Relaxed structures: SiC

Films of SiC with (10-10) faces were cut to different thicknesses. Hydrogen caps every broken bond. The in-plane lattice was held at the bulk's, and all atoms relaxed.

The (10-10) surface of SiC (P63mc), 8.0 Å film, hydrogen-capped, relaxed in PBEsol (GPAW):
16
Lattice="3.0813 0 0 0 5.0572 0 0 0 21.9986" pbc="T T F"
H 1.541 2.071 6.471
H 1.541 4.785 6.871
Si 1.541 2.534 7.907
C 1.541 4.418 7.916
Si 0 0.001 8.774
C 0 1.892 8.775
Si 0 2.519 10.556
C 0 4.42 10.552
C 1.541 1.892 11.446
Si 1.541 5.048 11.442
Si 1.541 2.529 13.225
C 1.541 4.42 13.224
Si 0 0.006 14.092
C 0 1.889 14.083
H 0 2.257 15.128
H 0 4.6 15.528

The (10-10) surface of SiC (P63mc), 10.7 Å film, hydrogen-capped, relaxed in PBEsol (GPAW):
20
Lattice="3.0813 0 0 0 5.0572 0 0 0 24.6671" pbc="T T F"
H 1.541 2.073 6.469
H 1.541 4.787 6.87
Si 1.541 2.536 7.906
C 1.541 4.42 7.915
Si 0 0.002 8.773
C 0 1.893 8.773
Si 0 2.521 10.555
C 0 4.422 10.551
C 1.541 1.892 11.443
Si 1.541 5.048 11.443
Si 1.541 2.519 13.224
C 1.541 4.42 13.224
C 0 1.893 14.116
Si 0 5.05 14.112
Si 0 2.531 15.894
C 0 4.422 15.894
Si 1.541 0.008 16.761
C 1.541 1.891 16.753
H 1.541 2.258 17.797
H 1.541 4.602 18.198

The (10-10) surface of SiC (P63mc), 13.3 Å film, hydrogen-capped, relaxed in PBEsol (GPAW):
24
Lattice="3.0813 0 0 0 5.0572 0 0 0 27.3355" pbc="T T F"
H 1.541 2.074 6.468
H 1.541 4.788 6.868
Si 1.541 2.538 7.904
C 1.541 4.421 7.913
Si 0 0.004 8.771
C 0 1.895 8.772
C 0 4.423 10.55
Si 0 2.523 10.554
C 1.541 1.893 11.442
Si 1.541 5.049 11.442
Si 1.541 2.521 13.223
C 1.541 4.421 13.222
C 0 1.893 14.113
Si 0 5.049 14.113
Si 0 2.52 15.894
C 0 4.421 15.893
C 1.541 1.894 16.786
Si 1.541 5.051 16.782
Si 1.541 2.532 18.564
C 1.541 4.423 18.563
Si 0 0.009 19.431
C 0 1.892 19.423
H 0 2.26 20.467
H 0 4.603 20.867

The (10-10) surface of SiC (P63mc), 16.0 Å film, hydrogen-capped, relaxed in PBEsol (GPAW):
28
Lattice="3.0813 0 0 0 5.0572 0 0 0 30.004" pbc="T T F"
H 1.541 2.075 6.467
H 1.541 4.789 6.867
Si 1.541 2.538 7.903
C 1.541 4.422 7.912
Si 0 0.005 8.77
C 0 1.895 8.771
C 0 4.424 10.549
Si 0 2.523 10.553
C 1.541 1.894 11.441
Si 1.541 5.05 11.441
Si 1.541 2.522 13.222
C 1.541 4.422 13.221
C 0 1.893 14.112
Si 0 5.05 14.112
Si 0 2.521 15.892
C 0 4.422 15.892
C 1.541 1.893 16.783
Si 1.541 5.05 16.782
Si 1.541 2.521 18.563
C 1.541 4.422 18.563
C 0 1.895 19.455
Si 0 5.052 19.451
Si 0 2.533 21.234
C 0 4.424 21.233
Si 1.541 0.01 22.1
C 1.541 1.893 22.092
H 1.541 2.26 23.137
H 1.541 4.604 23.537
